Relaxed structures: Ga3AlP2As2

One point defect at a time was put into Ga3AlP2As2: Ga vacancy (site 3 of 3); Al interstitial. The perfect cell has 32 atoms. Its lattice was held, and the atoms relaxed.

Ga3AlP2As2 (P3m1), relaxed in PBEsol (VASP):
{"group": "P3m1", "cell": {"a": 3.916, "c": 12.902}, "sites": [["Al", "1a", 0, 0, 0.7544], ["As", "1a", 0, 0, 0.0635], ["As", "1a", 0, 0, 0.5633], ["Ga", "1a", 0, 0, 0.2538], ["Ga", "1b", "1/3", "2/3", 0.4956], ["Ga", "1b", "1/3", "2/3", 0.9962], ["P", "1b", "1/3", "2/3", 0.3124], ["P", "1b", "1/3", "2/3", 0.8128]]}

A neutral Ga vacancy (site 3 of 3) in Ga3AlP2As2 (P3m1), 32-atom cell, spin-polarized, relaxed in PBEsol (VASP):
{"group": "P3m1", "cell": {"a": 7.832, "c": 12.902}, "sites": [["Al", "1a", 0, 0, 0.2476], ["Al", "3d", 0.5001, 0.0003, 0.2449], ["As", "1a", 0, 0, 0.4394], ["As", "1a", 0, 0, 0.9094], ["As", "3d", 0.5006, 0.0012, 0.4377], ["As", "3d", 0.5011, 0.0021, 0.9356], ["Ga", "1b", "1/3", "2/3", 0.0025], ["Ga", "1b", "1/3", "2/3", 0.5063], ["Ga", "3d", 0.3193, 0.1596, 0.0012], ["Ga", "3d", 0.3348, 0.1674, 0.5128], ["Ga", "3d", 0.5026, 0.0053, 0.7434], ["P", "1b", "1/3", "2/3", 0.1867], ["P", "1b", "1/3", "2/3", 0.6892], ["P", "3d", 0.3214, 0.1607, 0.6933], ["P", "3d", 0.3314, 0.1657, 0.1861]]}

A neutral Al interstitial in Ga3AlP2As2 (P3m1), 32-atom cell, relaxed in PBEsol (VASP):
33
Lattice="7.8317 0 0 -3.9158 6.7824 0 0 0 12.9024" pbc="T T T"
Ga 2.022 1.073 0.018
Ga 5.942 1.091 0.036
Ga 0.043 4.497 0.01
Ga 3.997 4.495 0.018
P 2.022 1.074 2.377
P 5.943 1.09 2.397
P 0.044 4.496 2.367
P 3.997 4.495 2.377
Al 2.016 3.358 3.004
Al -1.892 3.35 3.132
Al -3.851 6.745 3.147
Al 0.069 6.746 3.132
As 1.956 3.392 5.448
As -1.907 3.344 5.6
As -3.841 6.739 5.617
As 0.066 6.762 5.6
Ga 2.031 1.227 6.42
Ga 3.869 4.41 6.42
Ga 5.946 1.089 6.465
Al 0.084 4.473 6.467
Ga -1.941 5.642 7.681
P 5.94 1.092 8.816
P 2.029 1.148 8.851
P 0.111 4.457 8.865
P 3.935 4.451 8.851
Ga -1.894 3.307 9.614
Ga -3.886 6.765 9.6
Ga 0.105 6.769 9.614
Ga 2.027 3.351 9.708
As -3.855 6.747 12.049
As -1.897 3.342 12.057
As 2.024 3.353 12.129
As 0.073 6.754 12.057
